Relaxed structures: TiSiN2O

Biaxial strain was applied to TiSiN2O in the (010) plane. Positive strain is tensile. Indices refer to the conventional cell of the ordered crystal (Cc). The atoms and the rest of the lattice relaxed, so that the only stress is the imposed one.

TiSiN2O (Cc), -1.2% biaxial strain in the (010) plane, relaxed in r2SCAN (VASP):
{"group": "Cc", "cell": {"a": 9.431, "b": 5.875, "c": 5.023, "beta": 90.26}, "sites": [["N", "4a", 0.2237, 0.1349, 0.8617], ["N", "4a", 0.2846, 0.3961, 0.4038], ["O", "4a", 0.4902, 0.294, 0.78], ["Si", "4a", 0.3237, 0.3563, 0.7343], ["Ti", "4a", 0.1779, 0.1606, 0.2275]]}

TiSiN2O (Cc), -1.2% biaxial strain in the (010) plane, relaxed in PBEsol (GPAW):
{"group": "Cc", "cell": {"a": 9.456, "b": 5.89, "c": 5.033, "beta": 90.14}, "sites": [["N", "4a", 0.2234, 0.1337, 0.8629], ["N", "4a", 0.2842, 0.394, 0.4019], ["O", "4a", 0.4912, 0.2937, 0.781], ["Si", "4a", 0.3235, 0.3561, 0.7341], ["Ti", "4a", 0.1778, 0.1594, 0.2274]]}

TiSiN2O (Cc), +1.2% biaxial strain in the (010) plane, relaxed in r2SCAN (VASP):
{"group": "Cc", "cell": {"a": 9.66, "b": 5.725, "c": 5.145, "beta": 90.26}, "sites": [["N", "4a", 0.2282, 0.1275, 0.8672], ["N", "4a", 0.2812, 0.3992, 0.4136], ["O", "4a", 0.4898, 0.299, 0.7676], ["Si", "4a", 0.3246, 0.3538, 0.7358], ["Ti", "4a", 0.1762, 0.1656, 0.2231]]}

TiSiN2O (Cc), +1.2% biaxial strain in the (010) plane, relaxed in PBEsol (GPAW):
{"group": "Cc", "cell": {"a": 9.686, "b": 5.737, "c": 5.155, "beta": 90.14}, "sites": [["N", "4a", 0.2282, 0.1259, 0.8687], ["N", "4a", 0.2803, 0.3974, 0.4122], ["O", "4a", 0.4909, 0.2994, 0.7676], ["Si", "4a", 0.3244, 0.3536, 0.7357], ["Ti", "4a", 0.1762, 0.1646, 0.223]]}

TiSiN2O (Cc), +2.4% biaxial strain in the (010) plane, relaxed in r2SCAN (VASP):
{"group": "Cc", "cell": {"a": 9.775, "b": 5.645, "c": 5.206, "beta": 90.26}, "sites": [["N", "4a", 0.2297, 0.1231, 0.869], ["N", "4a", 0.2799, 0.4014, 0.4187], ["O", "4a", 0.4896, 0.2998, 0.7622], ["Si", "4a", 0.3253, 0.3519, 0.7368], ["Ti", "4a", 0.1754, 0.1693, 0.2207]]}

TiSiN2O (Cc), +2.4% biaxial strain in the (010) plane, relaxed in PBEsol (GPAW):
{"group": "Cc", "cell": {"a": 9.8, "b": 5.651, "c": 5.216, "beta": 90.14}, "sites": [["N", "4a", 0.2211, 0.1, 0.0823], ["N", "4a", 0.2702, 0.3788, 0.6293], ["O", "4a", 0.0093, 0.1999, 0.7382], ["Si", "4a", 0.1749, 0.1485, 0.7633], ["Ti", "4a", 0.3246, 0.3314, 0.2796]]}

TiSiN2O (Cc), +2.4% biaxial strain in the (010) plane, other dimensions held, relaxed in r2SCAN (VASP):
{"group": "Cc", "cell": {"a": 9.775, "b": 5.802, "c": 5.206, "beta": 90.26}, "sites": [["N", "4a", 0.232, 0.1283, 0.8712], ["N", "4a", 0.2777, 0.3984, 0.4149], ["O", "4a", 0.4897, 0.3139, 0.7604], ["Si", "4a", 0.3238, 0.3576, 0.7362], ["Ti", "4a", 0.1768, 0.1612, 0.2246]]}

TiSiN2O (Cc), +2.4% biaxial strain in the (010) plane, other dimensions held, relaxed in PBEsol (GPAW):
{"group": "Cc", "cell": {"a": 9.8, "b": 5.816, "c": 5.216, "beta": 90.14}, "sites": [["N", "4a", 0.2322, 0.127, 0.8729], ["N", "4a", 0.2767, 0.3966, 0.4136], ["O", "4a", 0.4908, 0.3151, 0.7601], ["Si", "4a", 0.3235, 0.3576, 0.7361], ["Ti", "4a", 0.1768, 0.16, 0.2246]]}
